Crystal record: Y3PbB (Pm-3m)

This crystal was derived from Tm3PbC (Pm-3m) by replacing C by B, then replacing Tm by Y.

VASP relaxed the cell in PBEsol, with PBE PAW potentials (B, Y_sv, Pb_d), a 520 eV cutoff, Gaussian smearing of 0.1 eV. A copy was also relaxed with the machine-learned potential PET-OMat-S and r2SCAN (VASP).

Computing times, on virtual CPUs of a shared Intel Xeon server
Method | k-points | One run
PBEsol (VASP) | 7×7×7 | 26 s on 2 CPUs
r2SCAN (VASP) | 7×7×7 | 35 s on 8 CPUs
HSE06 (VASP) | 4×4×4 | 3.5 min on 8 CPUs
PET-OMat-S | n/a | under 1 s on 1 CPU
One run is the wall time to compute the 5-atom cell from scratch, at fixed geometry with those k-points, plus any analysis of its bands, orbitals and charges, which differs between methods.

The density of states is a broadened average over interpolated bands, and can be 20% or more from the value at the Fermi level itself.

The crystal is cubic (Pm-3m). Its primitive cell in POSCAR format:
Y3PbB
1.0
4.9822 0 0
0 4.9822 0
0 0 4.9822
B Y Pb
1 3 1
Direct
0.5 0.5 0.5
0 0.5 0.5
0.5 0 0.5
0.5 0.5 0
0 0 0

At 0 K, PET-OMat-S finds no imaginary vibration in a supercell of 40 atoms.

Formation energy (eV/atom): PBEsol gives −0.469, PET-OMat-S gives −0.451, r2SCAN gives −0.585
Volume per atom (Å³): PBEsol gives 24.73, PET-OMat-S gives 25.66, r2SCAN gives 25.64
Bulk modulus (GPa): PET-OMat-S gives 62
Density of states at E_F (states/eV per atom): PBEsol gives 0.34, r2SCAN gives 0.23

It has no band gap in PBEsol, and the states at the Fermi level are mainly Y d and Y p.